Relaxed structures: PtCu

Biaxial strain was applied to PtCu in the (0001) plane. Positive strain is tensile. Indices refer to the conventional cell of the ordered crystal (R-3m). On the cubic axes of the simpler crystal in which Cu and Pt aren't told apart, (0001) is of the type {111}. The atoms and the rest of the lattice relaxed, so that the only stress is the imposed one.

PtCu (R-3m), +1% biaxial strain in the (0001) plane, relaxed in PBEsol (our DFT code):
{"group": "R-3m", "cell": {"a": 2.732, "c": 12.589}, "sites": [["Cu", "3a", 0, 0, 0], ["Pt", "3b", 0, 0, 0.5]]}

PtCu (R-3m), +1% biaxial strain in the (0001) plane, relaxed in PBE (Quantum ESPRESSO) (doubtful):
{"group": "R-3m", "cell": {"a": 2.767, "c": 12.797}, "sites": [["Cu", "3a", 0, 0, 0], ["Pt", "3b", 0, 0, 0.5]]}

PtCu (R-3m), +2% biaxial strain in the (0001) plane, relaxed in PBEsol (our DFT code):
{"group": "R-3m", "cell": {"a": 2.759, "c": 12.484}, "sites": [["Cu", "3a", 0, 0, 0], ["Pt", "3b", 0, 0, 0.5]]}

PtCu (R-3m), +2% biaxial strain in the (0001) plane, relaxed in r2SCAN (our DFT code):
{"group": "R-3m", "cell": {"a": 2.777, "c": 12.516}, "sites": [["Cu", "3a", 0, 0, 0], ["Pt", "3b", 0, 0, 0.5]]}

PtCu (R-3m), +3% biaxial strain in the (0001) plane, relaxed in PBEsol (our DFT code):
{"group": "R-3m", "cell": {"a": 2.786, "c": 12.384}, "sites": [["Cu", "3a", 0, 0, 0], ["Pt", "3b", 0, 0, 0.5]]}

PtCu (R-3m), +3% biaxial strain in the (0001) plane, relaxed in PBE (Quantum ESPRESSO) (doubtful):
{"group": "R-3m", "cell": {"a": 2.822, "c": 12.584}, "sites": [["Cu", "3a", 0, 0, 0], ["Pt", "3b", 0, 0, 0.5]]}

PtCu (R-3m), +3% biaxial strain in the (0001) plane, relaxed in r2SCAN (our DFT code):
{"group": "R-3m", "cell": {"a": 2.804, "c": 12.411}, "sites": [["Cu", "3a", 0, 0, 0], ["Pt", "3b", 0, 0, 0.5]]}

PtCu (R-3m), +3% biaxial strain in the (0001) plane, other dimensions held, relaxed in PBEsol (our DFT code):
{"group": "R-3m", "cell": {"a": 2.786, "c": 12.695}, "sites": [["Cu", "3a", 0, 0, 0], ["Pt", "3b", 0, 0, 0.5]]}

PtCu (R-3m), +3% biaxial strain in the (0001) plane, other dimensions held, relaxed in PBE (Quantum ESPRESSO) (doubtful):
{"group": "R-3m", "cell": {"a": 2.822, "c": 12.902}, "sites": [["Cu", "3a", 0, 0, 0], ["Pt", "3b", 0, 0, 0.5]]}

PtCu (R-3m), +3% biaxial strain in the (0001) plane, other dimensions held, relaxed in r2SCAN (our DFT code):
{"group": "R-3m", "cell": {"a": 2.804, "c": 12.731}, "sites": [["Cu", "3a", 0, 0, 0], ["Pt", "3b", 0, 0, 0.5]]}
